Computed properties of PbZn4Se5 (I-4m2)

PbZn4Se5 was built from PbZn4Te5 (I-4m2; itself made from MgHg4Te5 by substitution) by replacing Te by Se.

The geometry is from r2SCAN (VASP, 450 eV cutoff) under symmetry constraints. Single-point runs followed with the hybrid HSE06 (VASP). Values from PBEsol (Quantum ESPRESSO) follow a separate relaxation.

Computing times, on virtual CPUs of a shared Intel Xeon server
Method | k-points | One run
r2SCAN (VASP) | 6×6×6 | not given
PBEsol (Quantum ESPRESSO) | 6×6×6 | 2.7 min on 6 CPUs
MS0 (VASP) | 6×6×6 | not given
PBE0 (VASP) | 4×4×4 | not given
HSE06 (VASP) | 4×4×4 | not given
One run is the wall time to compute the 10-atom cell from scratch, at fixed geometry with those k-points, plus any analysis of its bands, orbitals and charges, which differs between methods.

A machine-learned potential finds that this structure, once disturbed, distorts and gains at least 27 meV per atom. Spin-orbit coupling is left out of the properties listed below, though the crystal holds Pb.

Property | r2SCAN | HSE06 | PBEsol
Band gap (eV) | 1.29 | 1.70 | 0.96
Formation energy (eV/atom) | −0.721 | n/a | −0.545
Volume per atom (Å³) | 25.47 | n/a | 24.93
Harmonic-mean electron mass (m_e) | 0.522 | n/a | 0.399

In r2SCAN the gap is indirect; the valence edge is mainly Se p; the conduction edge is mainly Pb p, Se p and Zn s. PBE0 typically makes a semiconductor's gap 0.5 eV too wide. The hybrid PBE0 in the program VASP disagrees on the band gap, giving 2.28 eV.

At 0 K, the machine-learned potential PET-OMat-S finds it unstable against strain.

{"space_group": "I-4m2 (No. 119)", "abc_angstrom": [4.085, 4.085, 30.521], "angles": [90, 90, 90], "sites": [["Zn", "4e", 0, 0, 0.1141], ["Zn", "4e", 0, 0, 0.2954], ["Se", "2c", 0, 0.5, 0.25], ["Se", "4f", 0.5, 0, 0.1594], ["Se", "4f", 0, 0.5, 0.0689], ["Pb", "2b", 0, 0, 0.5]]}

Zn has 4 Se at 2.46 to 2.47 Å; Pb has 4 Se at 2.93 Å.